Relaxed structures: SnPt2S6

Sheets with different numbers of (0001) layers were taken from layered SnPt2S6, stacked as in the bulk. Each sheet stands free in vacuum, and its atoms and in-plane lattice relaxed.

SnPt2S6 (P-31m), relaxed in r2SCAN+D3(BJ) (VASP):
{"group": "P-31m", "cell": {"a": 6.177, "c": 5.677}, "sites": [["Pt", "2c", "1/3", "2/3", 0], ["S", "6k", 0, 0.3537, 0.7689], ["Sn", "1a", 0, 0, 0]]}

SnPt2S6 (P-31m), relaxed in r2SCAN+rVV10 (VASP):
{"group": "P-31m", "cell": {"a": 6.181, "c": 5.715}, "sites": [["Pt", "2c", "1/3", "2/3", 0], ["S", "6k", 0, 0.3538, 0.7698], ["Sn", "1a", 0, 0, 0]]}

SnPt2S6 (P-31m), relaxed in optB88-vdW (SIESTA):
{"group": "P-31m", "cell": {"a": 6.295, "c": 5.65}, "sites": [["Pt", "2c", "1/3", "2/3", 0], ["S", "6k", 0, 0.3551, 0.7619], ["Sn", "1a", 0, 0, 0]]}

A sheet of SnPt2S6 (P-31m), 1 layer, relaxed in r2SCAN+D3(BJ) (VASP):
9
Lattice="6.1666 0 0 -3.0833 5.3404 0 0 0 15.6194" pbc="T T F"
S 3.978 0 6.49
S 1.094 1.896 6.49
S -1.989 3.445 6.49
Sn 0 0 7.81
Pt 3.083 1.78 7.81
Pt 0 3.56 7.81
S 2.189 0 9.13
S -1.094 1.896 9.13
S 1.989 3.445 9.13

A sheet of SnPt2S6 (P-31m), 1 layer, relaxed in PBE+D3(BJ) (GPAW):
9
Lattice="6.1855 0 0 -3.0927 5.3568 0 0 0 15.6194" pbc="T T F"
S 3.986 0 6.484
S 1.1 1.905 6.484
S -1.993 3.452 6.484
Sn 0 0 7.81
Pt 3.093 1.786 7.81
Pt 0 3.571 7.81
S 2.2 0 9.136
S -1.1 1.905 9.136
S 1.993 3.452 9.136

A sheet of SnPt2S6 (P-31m), 1 layer, relaxed in r2SCAN+rVV10 (VASP):
9
Lattice="6.1656 0 0 -3.0828 5.3396 0 0 0 15.6194" pbc="T T F"
S 3.977 0 6.488
S 1.094 1.895 6.488
S -1.989 3.444 6.488
Sn 0 0 7.81
Pt 3.083 1.78 7.81
Pt 0 3.56 7.81
S 2.189 0 9.131
S -1.094 1.895 9.131
S 1.989 3.444 9.131

A sheet of SnPt2S6 (P-31m), 1 layer, relaxed in optB88-vdW (SIESTA):
9
Lattice="6.2662 0 0 -3.1331 5.4267 0 0 0 15.6194" pbc="T T F"
S 4.031 0 6.456
S 1.117 1.936 6.456
S -2.016 3.491 6.456
Sn 0 0 7.81
Pt 3.133 1.809 7.81
Pt 0 3.618 7.81
S 2.235 0 9.164
S -1.117 1.936 9.164
S 2.016 3.491 9.164

A sheet of SnPt2S6 (P-31m), 2 layers, relaxed in r2SCAN+D3(BJ) (VASP):
18
Lattice="6.1707 0 0 -3.0854 5.344 0 0 0 21.0674" pbc="T T F"
S 3.97 0 6.353
S 1.1 1.905 6.353
S -1.985 3.438 6.353
Sn 0 0 7.655
Pt 3.085 1.781 7.678
Pt 0 3.563 7.678
S 2.174 0 8.987
S -1.087 1.882 8.987
S 1.999 3.462 8.987
S 3.997 0 12.08
S 1.087 1.882 12.08
S -1.999 3.462 12.08
Sn 0 0 13.413
Pt 3.085 1.781 13.389
Pt 0 3.563 13.389
S 2.2 0 14.714
S -1.1 1.905 14.714
S 1.985 3.438 14.714

A sheet of SnPt2S6 (P-31m), 2 layers, relaxed in PBE+D3(BJ) (GPAW):
18
Lattice="6.1967 0 0 -3.0983 5.3665 0 0 0 21.0674" pbc="T T F"
S 3.976 0 6.483
S 1.11 1.923 6.483
S -1.988 3.443 6.483
Sn 0 0 7.776
Pt 3.098 1.789 7.818
Pt 0 3.578 7.818
S 2.173 0 9.121
S -1.087 1.882 9.121
S 2.012 3.484 9.121
S 4.023 0 11.946
S 1.087 1.882 11.946
S -2.012 3.484 11.946
Pt 3.098 1.789 13.249
Pt 0 3.578 13.249
Sn 0 0 13.292
S 2.221 0 14.584
S -1.11 1.923 14.584
S 1.988 3.443 14.584

A sheet of SnPt2S6 (P-31m), 2 layers, relaxed in optB88-vdW (SIESTA):
18
Lattice="6.2807 0 0 -3.1403 5.4392 0 0 0 21.0674" pbc="T T F"
S 4.026 0 6.359
S 1.127 1.953 6.359
S -2.013 3.486 6.359
Sn 0 0 7.684
Pt 3.14 1.813 7.721
Pt 0 3.626 7.721
S 2.216 0 9.058
S -1.108 1.919 9.058
S 2.032 3.52 9.058
S 4.065 0 12.01
S 1.108 1.919 12.01
S -2.032 3.52 12.01
Pt 3.14 1.813 13.347
Pt 0 3.626 13.347
Sn 0 0 13.383
S 2.255 0 14.708
S -1.127 1.953 14.708
S 2.013 3.486 14.708
